Relaxed structures: Ni2ZnGa

The outermost plane of Ga on both faces of a (110) film of Ni2ZnGa was replaced by Si, In or Pb. The film has 16 atoms in its cell. They relaxed, at the in-plane lattice that an earlier step gave it.

A (110) film of Ni2ZnGa, about 8 Å thick, relaxed in PBEsol (VASP):
16
Lattice="5.7236 0 0 0 4.0415 0 0 0 19.0623" pbc="T T F"
Ga 2.862 0 6.29
Zn 0 0 6.44
Ni 1.518 2.021 6.618
Ni 4.206 2.021 6.618
Ni 1.459 0 8.521
Ni 4.265 0 8.521
Zn 0 2.021 8.527
Ga 2.862 2.021 8.553
Zn 0 0 10.536
Ga 2.862 0 10.509
Ni 1.459 2.021 10.541
Ni 4.265 2.021 10.541
Ni 1.518 0 12.445
Ni 4.206 0 12.445
Zn 0 2.021 12.622
Ga 2.862 2.021 12.773

A (110) film of Ni2ZnGa, about 8 Å thick, relaxed in LDA (SIESTA):
16
Lattice="5.7236 0 0 0 4.0415 0 0 0 19.0623" pbc="T T F"
Ga 2.862 0 6.343
Zn 0 0 6.563
Ni 1.524 2.021 6.683
Ni 4.199 2.021 6.683
Ni 1.452 0 8.55
Ni 4.272 0 8.55
Zn 0 2.021 8.542
Ga 2.862 2.021 8.575
Zn 0 0 10.52
Ga 2.862 0 10.488
Ni 1.452 2.021 10.512
Ni 4.272 2.021 10.512
Ni 1.524 0 12.38
Ni 4.199 0 12.38
Zn 0 2.021 12.5
Ga 2.862 2.021 12.719

A (110) film of Ni2ZnGa, about 8 Å thick, with Si for the outermost Ga, relaxed in PBEsol (VASP):
16
Lattice="5.7236 0 0 0 4.0415 0 0 0 19.4809" pbc="T T F"
Zn 0 0 6.655
Si 2.862 0 6.722
Ni 1.58 2.021 6.814
Ni 4.144 2.021 6.814
Ni 1.47 0 8.688
Ni 4.253 0 8.688
Zn 0 2.021 8.723
Ga 2.862 2.021 8.806
Ga 2.862 0 10.675
Zn 0 0 10.758
Ni 1.47 2.021 10.793
Ni 4.253 2.021 10.793
Ni 1.58 0 12.667
Ni 4.144 0 12.667
Zn 0 2.021 12.825
Si 2.862 2.021 12.759

A (110) film of Ni2ZnGa, about 8 Å thick, with Si for the outermost Ga, relaxed in LDA (SIESTA):
16
Lattice="5.7236 0 0 0 4.0415 0 0 0 19.4809" pbc="T T F"
Zn 0 0 6.769
Si 2.862 0 6.776
Ni 1.581 2.021 6.881
Ni 4.143 2.021 6.881
Ni 1.461 0 8.721
Ni 4.262 0 8.721
Zn 0 2.021 8.738
Ga 2.862 2.021 8.827
Zn 0 0 10.743
Ga 2.862 0 10.654
Ni 1.461 2.021 10.76
Ni 4.262 2.021 10.76
Ni 1.581 0 12.6
Ni 4.143 0 12.6
Zn 0 2.021 12.712
Si 2.862 2.021 12.705

A (110) film of Ni2ZnGa, about 8 Å thick, with In for the outermost Ga, relaxed in PBEsol (VASP):
16
Lattice="5.7236 0 0 0 4.0415 0 0 0 19.4809" pbc="T T F"
In 2.862 0 6.18
Zn 0 0 6.616
Ni 1.395 2.021 6.851
Ni 4.329 2.021 6.851
Ni 1.481 0 8.713
Ni 4.242 0 8.713
Ga 2.862 2.021 8.726
Zn 0 2.021 8.808
Zn 0 0 10.673
Ga 2.862 0 10.755
Ni 1.481 2.021 10.768
Ni 4.242 2.021 10.768
Ni 1.395 0 12.63
Ni 4.329 0 12.63
Zn 0 2.021 12.865
In 2.862 2.021 13.301

A (110) film of Ni2ZnGa, about 8 Å thick, with In for the outermost Ga, relaxed in LDA (SIESTA):
16
Lattice="5.7236 0 0 0 4.0415 0 0 0 19.4809" pbc="T T F"
In 2.862 0 6.255
Zn 0 0 6.757
Ni 1.393 2.021 6.908
Ni 4.33 2.021 6.908
Ga 2.862 2.021 8.733
Ni 1.478 0 8.752
Ni 4.246 0 8.752
Zn 0 2.021 8.82
Zn 0 0 10.661
Ga 2.862 0 10.748
Ni 1.478 2.021 10.729
Ni 4.246 2.021 10.729
Ni 1.393 0 12.573
Ni 4.33 0 12.573
Zn 0 2.021 12.724
In 2.862 2.021 13.226

A (110) film of Ni2ZnGa, about 8 Å thick, with Pb for the outermost Ga, relaxed in PBEsol (VASP):
16
Lattice="5.7236 0 0 0 4.0415 0 0 0 19.4809" pbc="T T F"
Pb 2.862 0 5.856
Zn 0 0 6.693
Ni 1.393 2.021 6.871
Ni 4.331 2.021 6.871
Ni 1.514 0 8.696
Ni 4.21 0 8.696
Ga 2.862 2.021 8.72
Zn 0 2.021 8.838
Zn 0 0 10.643
Ga 2.862 0 10.761
Ni 1.514 2.021 10.785
Ni 4.21 2.021 10.785
Ni 1.393 0 12.609
Ni 4.331 0 12.609
Zn 0 2.021 12.788
Pb 2.862 2.021 13.625

A (110) film of Ni2ZnGa, about 8 Å thick, with Pb for the outermost Ga, relaxed in LDA (SIESTA):
16
Lattice="5.7236 0 0 0 4.0415 0 0 0 19.4809" pbc="T T F"
Pb 2.862 0 5.943
Zn 0 0 6.805
Ni 1.368 2.021 6.932
Ni 4.355 2.021 6.932
Ni 1.515 0 8.729
Ni 4.209 0 8.729
Ga 2.862 2.021 8.721
Zn 0 2.021 8.865
Zn 0 0 10.616
Ga 2.862 0 10.76
Ni 1.515 2.021 10.751
Ni 4.209 2.021 10.751
Ni 1.368 0 12.549
Ni 4.355 0 12.549
Zn 0 2.021 12.676
Pb 2.862 2.021 13.538
